Relaxed structures: GeSe

In a sheet of GeSe, every Ge atom was replaced by Cd, Sn or Pb. Each began in the structure of GeSe, and the atoms and the in-plane lattice relaxed within its symmetry.

A sheet of CdSe, unstable to distortion according to a learned potential, relaxed in PBEsol (VASP) (doubtful):
4
Lattice="3.876 0 0 0 3.876 0 0 0 15.8221" pbc="T T F"
Se 0.969 1.709 6.288
Cd 2.907 3.647 6.797
Cd 0.969 1.709 9.025
Se 2.907 3.647 9.534

A sheet of SnSe, held on the lattice of GeSe, relaxed in PBEsol (VASP):
4
Lattice="3.9442 0 0 0 4.0633 0 0 0 15.7573" pbc="T T F"
Sn 2.958 3.824 6.179
Se 0.986 1.791 6.855
Se 2.958 3.822 8.902
Sn 0.986 1.793 9.578
